Relaxed structures: Sn2Si4C5Ge

Biaxial strain was applied to Sn2Si4C5Ge in the (0001) plane. Positive strain is tensile. Indices refer to the conventional cell of the ordered crystal (P3m1). The atoms and the rest of the lattice relaxed, so that the only stress is the imposed one.

Sn2Si4C5Ge (P3m1), unstable to distortion according to a learned potential, relaxed in rev-vdW-DF2 (VASP):
{"group": "P3m1", "cell": {"a": 3.173, "c": 19.194}, "sites": [["C", "1a", 0, 0, 0.0209], ["C", "1a", 0, 0, 0.4419], ["C", "1b", "1/3", "2/3", 0.1505], ["C", "1c", "2/3", "1/3", 0.3154], ["C", "1c", "2/3", "1/3", 0.89], ["Ge", "1b", "1/3", "2/3", 0.7271], ["Si", "1a", 0, 0, 0.1193], ["Si", "1b", "1/3", "2/3", 0.8573], ["Si", "1c", "2/3", "1/3", 0.413], ["Si", "1c", "2/3", "1/3", 0.9884], ["Sn", "1a", 0, 0, 0.5611], ["Sn", "1b", "1/3", "2/3", 0.2653]]}

Sn2Si4C5Ge (P3m1), -1% biaxial strain in the (0001) plane, relaxed in rev-vdW-DF2 (VASP):
{"group": "P3m1", "cell": {"a": 3.141, "c": 19.226}, "sites": [["C", "1a", 0, 0, 0.0209], ["C", "1a", 0, 0, 0.4425], ["C", "1b", "1/3", "2/3", 0.1505], ["C", "1c", "2/3", "1/3", 0.3159], ["C", "1c", "2/3", "1/3", 0.8899], ["Ge", "1b", "1/3", "2/3", 0.7269], ["Si", "1a", 0, 0, 0.119], ["Si", "1b", "1/3", "2/3", 0.8569], ["Si", "1c", "2/3", "1/3", 0.4133], ["Si", "1c", "2/3", "1/3", 0.988], ["Sn", "1a", 0, 0, 0.5613], ["Sn", "1b", "1/3", "2/3", 0.2649]]}

Sn2Si4C5Ge (P3m1), +1% biaxial strain in the (0001) plane, relaxed in rev-vdW-DF2 (VASP):
{"group": "P3m1", "cell": {"a": 3.205, "c": 19.164}, "sites": [["C", "1a", 0, 0, 0.021], ["C", "1a", 0, 0, 0.4413], ["C", "1b", "1/3", "2/3", 0.1505], ["C", "1c", "2/3", "1/3", 0.3148], ["C", "1c", "2/3", "1/3", 0.8901], ["Ge", "1b", "1/3", "2/3", 0.7273], ["Si", "1a", 0, 0, 0.1197], ["Si", "1b", "1/3", "2/3", 0.8577], ["Si", "1c", "2/3", "1/3", 0.4126], ["Si", "1c", "2/3", "1/3", 0.9887], ["Sn", "1a", 0, 0, 0.5607], ["Sn", "1b", "1/3", "2/3", 0.2656]]}

Sn2Si4C5Ge (P3m1), +2% biaxial strain in the (0001) plane, relaxed in rev-vdW-DF2 (VASP):
{"group": "P3m1", "cell": {"a": 3.237, "c": 19.127}, "sites": [["C", "1a", 0, 0, 0.021], ["C", "1a", 0, 0, 0.4409], ["C", "1b", "1/3", "2/3", 0.1506], ["C", "1c", "2/3", "1/3", 0.3142], ["C", "1c", "2/3", "1/3", 0.8901], ["Ge", "1b", "1/3", "2/3", 0.7274], ["Si", "1a", 0, 0, 0.12], ["Si", "1b", "1/3", "2/3", 0.858], ["Si", "1c", "2/3", "1/3", 0.4123], ["Si", "1c", "2/3", "1/3", 0.989], ["Sn", "1a", 0, 0, 0.5604], ["Sn", "1b", "1/3", "2/3", 0.266]]}

Sn2Si4C5Ge (P3m1), +2% biaxial strain in the (0001) plane, other dimensions held, relaxed in rev-vdW-DF2 (VASP):
{"group": "P3m1", "cell": {"a": 3.237, "c": 19.195}, "sites": [["C", "1a", 0, 0, 0.0214], ["C", "1a", 0, 0, 0.4401], ["C", "1b", "1/3", "2/3", 0.1506], ["C", "1c", "2/3", "1/3", 0.3138], ["C", "1c", "2/3", "1/3", 0.8908], ["Ge", "1b", "1/3", "2/3", 0.7285], ["Si", "1a", 0, 0, 0.1201], ["Si", "1b", "1/3", "2/3", 0.8587], ["Si", "1c", "2/3", "1/3", 0.4116], ["Si", "1c", "2/3", "1/3", 0.9895], ["Sn", "1a", 0, 0, 0.5592], ["Sn", "1b", "1/3", "2/3", 0.2657]]}
